Relaxed structures: GaAlNAs

Biaxial strain was applied to GaAlNAs in the (0001) plane. Positive strain is tensile. Indices refer to the conventional cell of the ordered crystal (P3m1). The atoms and the rest of the lattice relaxed, so that the only stress is the imposed one.

GaAlNAs (P3m1), -1.6% biaxial strain in the (0001) plane, relaxed in PBEsol (VASP):
{"group": "P3m1", "cell": {"a": 3.464, "c": 6.041}, "sites": [["Al", "1b", "1/3", "2/3", 0.4506], ["As", "1b", "1/3", "2/3", 0.8617], ["Ga", "1a", 0, 0, 0.0547], ["N", "1a", 0, 0, 0.381]]}

GaAlNAs (P3m1), -0.8% biaxial strain in the (0001) plane, relaxed in PBEsol (VASP):
{"group": "P3m1", "cell": {"a": 3.492, "c": 6.013}, "sites": [["Al", "1b", "1/3", "2/3", 0.45], ["As", "1b", "1/3", "2/3", 0.863], ["Ga", "1a", 0, 0, 0.0537], ["N", "1a", 0, 0, 0.3813]]}

GaAlNAs (P3m1), +0.8% biaxial strain in the (0001) plane, relaxed in PBEsol (VASP):
{"group": "P3m1", "cell": {"a": 3.548, "c": 5.958}, "sites": [["Al", "1b", "1/3", "2/3", 0.4492], ["As", "1b", "1/3", "2/3", 0.8656], ["Ga", "1a", 0, 0, 0.0514], ["N", "1a", 0, 0, 0.3818]]}

GaAlNAs (P3m1), +1.6% biaxial strain in the (0001) plane, relaxed in PBEsol (VASP):
{"group": "P3m1", "cell": {"a": 3.577, "c": 5.931}, "sites": [["Al", "1b", "1/3", "2/3", 0.4488], ["As", "1b", "1/3", "2/3", 0.8669], ["Ga", "1a", 0, 0, 0.0502], ["N", "1a", 0, 0, 0.3821]]}

GaAlNAs (P3m1), +1.6% biaxial strain in the (0001) plane, other dimensions held, relaxed in PBEsol (VASP):
{"group": "P3m1", "cell": {"a": 3.577, "c": 5.985}, "sites": [["Al", "1b", "1/3", "2/3", 0.4494], ["As", "1b", "1/3", "2/3", 0.8668], ["Ga", "1a", 0, 0, 0.0508], ["N", "1a", 0, 0, 0.381]]}
